Cubic Mg4Zn3CdIn4 from first principles

Mg4Zn3CdIn4 was derived from MgZnIn (F-43m) by replacing 25% of the Zn by Cd in an ordered pattern.

Method
Our DFT code relaxed the cell in r2SCAN, with our DFT code's soft PAW datasets, plane waves to 500 eV, Gaussian smearing of 0.1 eV. A copy was also relaxed with the hybrid HSE06 (our DFT code), PBEsol (our DFT code) and the machine-learned potential PET-OMat-S.

Computing times, on virtual CPUs of a shared Intel Xeon server
Method | k-points | One run
r2SCAN (our DFT code) | 5×5×5 | 81 s on 1 CPU
r2SCAN (VASP) | 5×5×5 | not given
PBEsol (our DFT code) | 5×5×5 | 57 s on 1 CPU
r2SCAN+D4 (our DFT code) | 5×5×5 | 55 s on 1 CPU
HSE06 (our DFT code) | 5×5×5 | 93 s on 8 CPUs
HSE12s (our DFT code) | 5×5×5 | 96 s on 8 CPUs
PET-OMat-S | n/a | under 1 s on 1 CPU
One run is the wall time to compute the 12-atom cell from scratch, at fixed geometry with those k-points, plus any analysis of its bands, orbitals and charges, which differs between methods.

HSE06 tends to make a metal's bands too wide and its moments too large, so a GGA is often nearer to measurement. The density of states is a broadened average over interpolated bands, and can be 20% or more from the value at the Fermi level itself.

Structure
The crystal is cubic (P-43m). Its primitive cell in extended XYZ format, in Å:
12
Lattice="0 6.4556 0 0 0 6.4556 6.4556 0 0" pbc="T T T"
Mg 0.041 0.041 0.041
Mg 3.187 0.041 3.187
Mg 3.187 3.187 0.041
Mg 0.041 3.187 3.187
Cd 4.842 4.842 4.842
Zn 1.614 4.842 1.614
Zn 1.614 1.614 4.842
Zn 4.842 1.614 1.614
In 3.177 3.177 3.177
In 0.051 3.177 0.051
In 0.051 0.051 3.177
In 3.177 0.051 0.051

Properties
Property | Method and value
Formation energy (eV/atom) | r2SCAN gives −0.083, HSE06 gives −0.043, PBEsol gives −0.043, PET-OMat-S gives −0.042
Volume per atom (Å³) | r2SCAN gives 22.42, HSE06 gives 22.99, PBEsol gives 22.11, PET-OMat-S gives 23.29
Bulk modulus (GPa) | HSE06 gives 45, PBEsol gives 49, PET-OMat-S gives 43
Density of states within 0.4 eV of E_F (states/eV per atom) | r2SCAN gives 0.34, HSE06 gives 0.32, PBEsol gives 0.35

It has no band gap in r2SCAN. It has none in HSE06 or HSE12s either.

Stability
At 0 K, r2SCAN finds no imaginary vibration at the zone centre.